Relaxed structures: CdSe

Films of CdSe with (10-10) faces were cut to different thicknesses. Each has the bulk's composition, and bare surfaces. The in-plane lattice was held at the bulk's, and all atoms relaxed.

The (10-10) surface of CdSe (P63mc), 3.8 Å film, relaxed in r2SCAN:
4
Lattice="4.3403 0 0 0 7.0784 0 0 0 14.2627" pbc="T T F"
Se 2.17 4.582 6.202
Cd 0 3.375 6.962
Cd 2.17 6.914 7.301
Se 0 1.043 8.061

The (10-10) surface of CdSe (P63mc), 7.6 Å film, relaxed in r2SCAN:
8
Lattice="4.3403 0 0 0 7.0784 0 0 0 18.0508" pbc="T T F"
Se 2.17 4.425 6.252
Cd 2.17 6.776 7.214
Cd 0 3.715 7.551
Se 0 0.999 7.897
Se 0 4.538 10.154
Cd 0 0.175 10.5
Cd 2.17 3.236 10.836
Se 2.17 0.886 11.798

The (10-10) surface of CdSe (P63mc), 11.4 Å film, relaxed in r2SCAN:
12
Lattice="4.3403 0 0 0 7.0784 0 0 0 21.8389" pbc="T T F"
Se 2.17 4.356 6.293
Cd 2.17 6.723 7.194
Cd 0 3.677 7.617
Se 0 0.958 7.857
Se 0 4.514 10.193
Cd 0 0.105 10.405
Cd 2.17 3.644 11.434
Se 2.17 0.975 11.646
Se 2.17 4.497 13.982
Cd 2.17 0.138 14.222
Cd 0 3.184 14.645
Se 0 0.816 15.546

The (10-10) surface of CdSe (P63mc), 15.2 Å film, relaxed in r2SCAN:
16
Lattice="4.3403 0 0 0 7.0784 0 0 0 25.6271" pbc="T T F"
Se 2.17 4.322 6.321
Cd 2.17 6.697 7.194
Cd 0 3.659 7.653
Se 0 0.933 7.851
Se 0 4.483 10.23
Cd 0 0.067 10.39
Cd 2.17 3.628 11.492
Se 2.17 0.961 11.617
Se 2.17 4.5 14.01
Cd 2.17 0.088 14.135
Cd 0 3.607 15.237
Se 0 0.944 15.397
Se 0 4.472 17.776
Cd 0 0.119 17.974
Cd 2.17 3.158 18.433
Se 2.17 0.782 19.307
